Relaxed structures: Co2NiSi6

In Co2NiSi6, every Si atom was replaced by Al, Ge or Sn. Each began in the structure of Co2NiSi6, and the atoms and the lattice relaxed within its symmetry.

Co2NiSi6 (P-3m1), relaxed in LDA (VASP):
{"group": "P-3m1", "cell": {"a": 3.753, "c": 9.154}, "sites": [["Co", "2d", "1/3", "2/3", 0.3322], ["Ni", "1a", 0, 0, 0], ["Si", "2c", 0, 0, 0.2562], ["Si", "2d", "1/3", "2/3", 0.0863], ["Si", "2d", "1/3", "2/3", 0.5824]]}

Co2NiAl6 (P-3m1), relaxed in LDA (VASP):
{"group": "P-3m1", "cell": {"a": 3.945, "c": 9.615}, "sites": [["Al", "2c", 0, 0, 0.2523], ["Al", "2d", "1/3", "2/3", 0.0848], ["Al", "2d", "1/3", "2/3", 0.5844], ["Co", "2d", "1/3", "2/3", 0.334], ["Ni", "1a", 0, 0, 0]]}

Co2NiGe6 (P-3m1), relaxed in LDA (VASP):
{"group": "P-3m1", "cell": {"a": 3.944, "c": 9.579}, "sites": [["Co", "2d", "1/3", "2/3", 0.3322], ["Ge", "2c", 0, 0, 0.256], ["Ge", "2d", "1/3", "2/3", 0.0853], ["Ge", "2d", "1/3", "2/3", 0.5826], ["Ni", "1a", 0, 0, 0]]}

Co2NiSn6 (P-3m1), relaxed in LDA (VASP):
{"group": "P-3m1", "cell": {"a": 4.307, "c": 10.499}, "sites": [["Co", "2d", "1/3", "2/3", 0.3324], ["Ni", "1a", 0, 0, 0], ["Sn", "2c", 0, 0, 0.2546], ["Sn", "2d", "1/3", "2/3", 0.0859], ["Sn", "2d", "1/3", "2/3", 0.5821]]}

Co2NiAl6 (P-3m1), held on the lattice of Co2NiSi6, relaxed in LDA (VASP):
{"group": "P-3m1", "cell": {"a": 3.753, "c": 9.154}, "sites": [["Al", "2c", 0, 0, 0.2513], ["Al", "2d", "1/3", "2/3", 0.0843], ["Al", "2d", "1/3", "2/3", 0.5844], ["Co", "2d", "1/3", "2/3", 0.3343], ["Ni", "1a", 0, 0, 0]]}
